Relaxed structures: S

A uniaxial stress strained pure S along [001]. Positive strain is tensile. The atoms and the rest of the lattice relaxed, so that the only stress is the imposed one.

S (Pbam), relaxed in PBE+D3(BJ) (GPAW) (doubtful):
{"group": "Pbam", "cell": {"a": 4.275, "b": 7.642, "c": 2.526}, "sites": [["S", "4h", 0.1542, 0.9008, 0.5]]}

S (Pbam), -1% uniaxial strain along [001], relaxed in PBE+D3(BJ) (GPAW) (doubtful):
{"group": "Pbam", "cell": {"a": 4.246, "b": 7.707, "c": 2.501}, "sites": [["S", "4h", 0.1519, 0.9003, 0.5]]}

S (Pbam), +1% uniaxial strain along [001], relaxed in PBE+D3(BJ) (GPAW) (doubtful):
{"group": "Pbam", "cell": {"a": 4.294, "b": 7.59, "c": 2.551}, "sites": [["S", "4h", 0.1564, 0.9014, 0.5]]}

S (Pbam), +2% uniaxial strain along [001], relaxed in PBE+D3(BJ) (GPAW) (doubtful):
{"group": "Pbam", "cell": {"a": 4.351, "b": 7.472, "c": 2.576}, "sites": [["S", "4h", 0.1596, 0.9026, 0.5]]}

S (Pbam), +2% uniaxial strain along [001], other dimensions held, relaxed in PBE+D3(BJ) (GPAW) (doubtful):
{"group": "Pbam", "cell": {"a": 4.287, "b": 7.618, "c": 2.576}, "sites": [["S", "4h", 0.1572, 0.902, 0.5]]}
